Relaxed structures: HfZr2O6

In HfZr2O6, every Hf atom was replaced by Ti or Nb. Each began in the structure of HfZr2O6, and the atoms and the lattice relaxed within its symmetry.

HfZr2O6 (P-3m1), unstable to distortion according to a learned potential, relaxed in r2SCAN (VASP):
{"group": "P-3m1", "cell": {"a": 3.587, "c": 8.786}, "sites": [["Hf", "1b", 0, 0, 0.5], ["O", "2c", 0, 0, 0.2531], ["O", "2d", "1/3", "2/3", 0.0841], ["O", "2d", "1/3", "2/3", 0.581], ["Zr", "2d", "1/3", "2/3", 0.8316]]}

HfZr2O6 (P-3m1), unstable to distortion according to a learned potential, relaxed in PBEsol (GPAW):
{"group": "P-3m1", "cell": {"a": 3.572, "c": 8.75}, "sites": [["Hf", "1b", 0, 0, 0.5], ["O", "2c", 0, 0, 0.2506], ["O", "2d", "1/3", "2/3", 0.0834], ["O", "2d", "1/3", "2/3", 0.5828], ["Zr", "2d", "1/3", "2/3", 0.8331]]}

HfZr2O6 (P-3m1), unstable to distortion according to a learned potential, relaxed in rSCAN (VASP):
{"group": "P-3m1", "cell": {"a": 3.582, "c": 8.775}, "sites": [["Hf", "1b", 0, 0, 0.5], ["O", "2c", 0, 0, 0.253], ["O", "2d", "1/3", "2/3", 0.084], ["O", "2d", "1/3", "2/3", 0.581], ["Zr", "2d", "1/3", "2/3", 0.8317]]}

TiZr2O6 (P-3m1), unstable to distortion according to a learned potential, relaxed in r2SCAN (VASP):
{"group": "P-3m1", "cell": {"a": 3.558, "c": 8.56}, "sites": [["O", "2c", 0, 0, 0.2638], ["O", "2d", "1/3", "2/3", 0.088], ["O", "2d", "1/3", "2/3", 0.5712], ["Ti", "1b", 0, 0, 0.5], ["Zr", "2d", "1/3", "2/3", 0.8239]]}

TiZr2O6 (P-3m1), unstable to distortion according to a learned potential, relaxed in PBEsol (GPAW):
{"group": "P-3m1", "cell": {"a": 3.535, "c": 8.505}, "sites": [["O", "2c", 0, 0, 0.2627], ["O", "2d", "1/3", "2/3", 0.0876], ["O", "2d", "1/3", "2/3", 0.5715], ["Ti", "1b", 0, 0, 0.5], ["Zr", "2d", "1/3", "2/3", 0.8244]]}

TiZr2O6 (P-3m1), unstable to distortion according to a learned potential, relaxed in rSCAN (VASP):
{"group": "P-3m1", "cell": {"a": 3.553, "c": 8.543}, "sites": [["O", "2c", 0, 0, 0.2641], ["O", "2d", "1/3", "2/3", 0.0882], ["O", "2d", "1/3", "2/3", 0.571], ["Ti", "1b", 0, 0, 0.5], ["Zr", "2d", "1/3", "2/3", 0.8237]]}

NbZr2O6 (P-3m1), unstable to distortion according to a learned potential, relaxed in r2SCAN (VASP):
{"group": "P-3m1", "cell": {"a": 3.573, "c": 8.758}, "sites": [["Nb", "1b", 0, 0, 0.5], ["O", "2c", 0, 0, 0.255], ["O", "2d", "1/3", "2/3", 0.0841], ["O", "2d", "1/3", "2/3", 0.5769], ["Zr", "2d", "1/3", "2/3", 0.8305]]}

NbZr2O6 (P-3m1), unstable to distortion according to a learned potential, relaxed in PBEsol (GPAW):
{"group": "P-3m1", "cell": {"a": 3.549, "c": 8.679}, "sites": [["Nb", "1b", 0, 0, 0.5], ["O", "2c", 0, 0, 0.2552], ["O", "2d", "1/3", "2/3", 0.0841], ["O", "2d", "1/3", "2/3", 0.5761], ["Zr", "2d", "1/3", "2/3", 0.8306]]}

NbZr2O6 (P-3m1), unstable to distortion according to a learned potential, relaxed in rSCAN (VASP):
{"group": "P-3m1", "cell": {"a": 3.569, "c": 8.741}, "sites": [["Nb", "1b", 0, 0, 0.5], ["O", "2c", 0, 0, 0.2549], ["O", "2d", "1/3", "2/3", 0.0841], ["O", "2d", "1/3", "2/3", 0.5767], ["Zr", "2d", "1/3", "2/3", 0.8305]]}

TiZr2O6 (P-3m1), held on the lattice of HfZr2O6, relaxed in r2SCAN (VASP):
{"group": "P-3m1", "cell": {"a": 3.587, "c": 8.786}, "sites": [["O", "2c", 0, 0, 0.2653], ["O", "2d", "1/3", "2/3", 0.089], ["O", "2d", "1/3", "2/3", 0.5728], ["Ti", "1b", 0, 0, 0.5], ["Zr", "2d", "1/3", "2/3", 0.8228]]}

TiZr2O6 (P-3m1), held on the lattice of HfZr2O6, relaxed in PBEsol (GPAW):
{"group": "P-3m1", "cell": {"a": 3.572, "c": 8.75}, "sites": [["O", "2c", 0, 0, 0.2643], ["O", "2d", "1/3", "2/3", 0.0885], ["O", "2d", "1/3", "2/3", 0.5733], ["Ti", "1b", 0, 0, 0.5], ["Zr", "2d", "1/3", "2/3", 0.8234]]}

TiZr2O6 (P-3m1), held on the lattice of HfZr2O6, relaxed in rSCAN (VASP):
{"group": "P-3m1", "cell": {"a": 3.582, "c": 8.775}, "sites": [["O", "2c", 0, 0, 0.2653], ["O", "2d", "1/3", "2/3", 0.0889], ["O", "2d", "1/3", "2/3", 0.5727], ["Ti", "1b", 0, 0, 0.5], ["Zr", "2d", "1/3", "2/3", 0.8228]]}
